Relaxed structures: PtPdZn2

Films of PtPdZn2 with (110) faces were cut to different thicknesses. Each has the bulk's composition, and bare surfaces. Indices refer to the conventional cell of the ordered crystal (Pmmm). On the tetragonal axes of the simpler crystal in which Pd and Pt aren't told apart, (110) is of the type {101}. The in-plane lattice was held at the bulk's, and all atoms relaxed.

The (110) surface of PtPdZn2 (Pmmm), 4.4 Å film, relaxed in PBEsol (Quantum ESPRESSO):
8
Lattice="5.6972 0 0 0 4.4354 0 0 0 15.1872" pbc="T T F"
Zn 1.411 0.601 6.351
Zn 4.286 0.601 6.351
Pt 0 2.819 6.659
Pd 2.849 2.819 6.657
Pt 0 0.602 8.528
Pd 2.849 0.602 8.53
Zn 1.411 2.819 8.836
Zn 4.286 2.819 8.836

The (110) surface of PtPdZn2 (Pmmm), 6.6 Å film, relaxed in PBEsol (Quantum ESPRESSO):
12
Lattice="5.6972 0 0 0 4.4354 0 0 0 17.3744" pbc="T T F"
Zn 1.394 0.742 6.413
Zn 4.303 0.742 6.413
Pt 0 2.962 6.616
Pd 2.849 2.964 6.571
Pt 0 0.802 8.687
Pd 2.849 0.802 8.687
Zn 1.445 3.02 8.687
Zn 4.252 3.02 8.687
Pt 0 3.078 10.759
Pd 2.849 3.076 10.803
Zn 1.394 0.862 10.962
Zn 4.303 0.862 10.962

The (110) surface of PtPdZn2 (Pmmm), 8.7 Å film, relaxed in PBEsol (Quantum ESPRESSO):
16
Lattice="5.6972 0 0 0 4.4354 0 0 0 19.5616" pbc="T T F"
Zn 1.394 0.656 6.362
Zn 4.303 0.656 6.362
Pd 2.849 2.899 6.615
Pt 0 2.873 6.667
Pt 0 0.8 8.65
Pd 2.849 0.805 8.599
Zn 1.447 3.04 8.772
Zn 4.251 3.04 8.772
Zn 1.447 1.183 10.789
Zn 4.251 1.183 10.789
Pt 0 3.423 10.912
Pd 2.849 3.418 10.963
Pd 2.849 1.324 12.947
Pt 0 1.35 12.895
Zn 1.394 3.567 13.2
Zn 4.303 3.567 13.2
